Relaxed structures: SnTe

Biaxial strain was applied to SnTe in the (111) plane. Positive strain is tensile. The atoms and the rest of the lattice relaxed, so that the only stress is the imposed one.

SnTe (Fm-3m), relaxed in N12 (VASP):
{"group": "Fm-3m", "cell": {"a": 6.313}, "sites": [["Sn", "4a", 0, 0, 0], ["Te", "4b", 0, 0, 0.5]]}

SnTe (Fm-3m), relaxed in PBEsol+SOC (our DFT code):
{"group": "Fm-3m", "cell": {"a": 6.284}, "sites": [["Sn", "4a", 0, 0, 0], ["Te", "4b", 0, 0, 0.5]]}

SnTe (Fm-3m), relaxed in HISS+SOC (our DFT code):
{"group": "Fm-3m", "cell": {"a": 6.336}, "sites": [["Sn", "4a", 0, 0, 0], ["Te", "4b", 0, 0, 0.5]]}

SnTe (Fm-3m), -1% biaxial strain in the (111) plane, relaxed in PBEsol (GPAW):
{"group": "R-3m", "cell": {"a": 4.39, "c": 10.973}, "sites": [["Sn", "3a", 0, 0, 0], ["Te", "3b", 0, 0, 0.5]]}

SnTe (Fm-3m), -1% biaxial strain in the (111) plane, relaxed in PBEsol+SOC (our DFT code):
{"group": "R-3m", "cell": {"a": 4.399, "c": 10.997}, "sites": [["Sn", "3a", 0, 0, 0], ["Te", "3b", 0, 0, 0.5]]}

SnTe (Fm-3m), -1% biaxial strain in the (111) plane, relaxed in r2SCAN (VASP):
{"group": "R-3m", "cell": {"a": 4.46, "c": 11.138}, "sites": [["Sn", "3a", 0, 0, 0], ["Te", "3b", 0, 0, 0.5]]}

SnTe (Fm-3m), +1% biaxial strain in the (111) plane, relaxed in PBEsol (GPAW):
{"group": "R-3m", "cell": {"a": 4.479, "c": 10.751}, "sites": [["Sn", "3a", 0, 0, 0], ["Te", "3b", 0, 0, 0.5]]}

SnTe (Fm-3m), +1% biaxial strain in the (111) plane, relaxed in N12 (VASP):
{"group": "R-3m", "cell": {"a": 4.508, "c": 10.831}, "sites": [["Sn", "3a", 0, 0, 0], ["Te", "3b", 0, 0, 0.5]]}

SnTe (Fm-3m), +1% biaxial strain in the (111) plane, relaxed in PBEsol+SOC (our DFT code):
{"group": "R-3m", "cell": {"a": 4.488, "c": 10.773}, "sites": [["Sn", "3a", 0, 0, 0], ["Te", "3b", 0, 0, 0.5]]}

SnTe (Fm-3m), +1% biaxial strain in the (111) plane, relaxed in r2SCAN (VASP):
{"group": "R-3m", "cell": {"a": 4.55, "c": 10.931}, "sites": [["Sn", "3a", 0, 0, 0], ["Te", "3b", 0, 0, 0.5]]}

SnTe (Fm-3m), +2% biaxial strain in the (111) plane, relaxed in PBEsol (GPAW):
{"group": "R-3m", "cell": {"a": 4.523, "c": 10.641}, "sites": [["Sn", "3a", 0, 0, 0], ["Te", "3b", 0, 0, 0.5]]}

SnTe (Fm-3m), +2% biaxial strain in the (111) plane, relaxed in N12 (VASP):
{"group": "R-3m", "cell": {"a": 4.553, "c": 10.728}, "sites": [["Sn", "3a", 0, 0, 0], ["Te", "3b", 0, 0, 0.5]]}

SnTe (Fm-3m), +2% biaxial strain in the (111) plane, relaxed in PBEsol+SOC (our DFT code):
{"group": "R-3m", "cell": {"a": 4.532, "c": 10.661}, "sites": [["Sn", "3a", 0, 0, 0], ["Te", "3b", 0, 0, 0.5]]}

SnTe (Fm-3m), +2% biaxial strain in the (111) plane, relaxed in r2SCAN (VASP):
{"group": "R-3m", "cell": {"a": 4.595, "c": 10.828}, "sites": [["Sn", "3a", 0, 0, 0], ["Te", "3b", 0, 0, 0.5]]}

SnTe (Fm-3m), +2% biaxial strain in the (111) plane, relaxed in LDA (CP2K):
{"group": "R-3m", "cell": {"a": 4.507, "c": 10.617}, "sites": [["Sn", "3a", 0, 0, 0], ["Te", "3b", 0, 0, 0.5]]}

SnTe (Fm-3m), +2% biaxial strain in the (111) plane, other dimensions held, relaxed in PBEsol (GPAW):
{"group": "R-3m", "cell": {"a": 4.523, "c": 10.862}, "sites": [["Sn", "3a", 0, 0, 0], ["Te", "3b", 0, 0, 0.5]]}

SnTe (Fm-3m), +2% biaxial strain in the (111) plane, other dimensions held, relaxed in N12 (VASP):
{"group": "R-3m", "cell": {"a": 4.553, "c": 10.934}, "sites": [["Sn", "3a", 0, 0, 0], ["Te", "3b", 0, 0, 0.5]]}

SnTe (Fm-3m), +2% biaxial strain in the (111) plane, other dimensions held, relaxed in PBEsol+SOC (our DFT code):
{"group": "R-3m", "cell": {"a": 4.532, "c": 10.885}, "sites": [["Sn", "3a", 0, 0, 0], ["Te", "3b", 0, 0, 0.5]]}

SnTe (Fm-3m), +2% biaxial strain in the (111) plane, other dimensions held, relaxed in r2SCAN (VASP):
{"group": "R-3m", "cell": {"a": 4.595, "c": 11.035}, "sites": [["Sn", "3a", 0, 0, 0], ["Te", "3b", 0, 0, 0.5]]}

SnTe (Fm-3m), +2% biaxial strain in the (111) plane, other dimensions held, relaxed in HISS+SOC (our DFT code):
{"group": "R-3m", "cell": {"a": 4.57, "c": 10.974}, "sites": [["Sn", "3a", 0, 0, 0], ["Te", "3b", 0, 0, 0.5]]}

SnTe (Fm-3m), +2% biaxial strain in the (111) plane, other dimensions held, relaxed in LDA (CP2K):
{"group": "R-3m", "cell": {"a": 4.507, "c": 10.823}, "sites": [["Sn", "3a", 0, 0, 0], ["Te", "3b", 0, 0, 0.5]]}
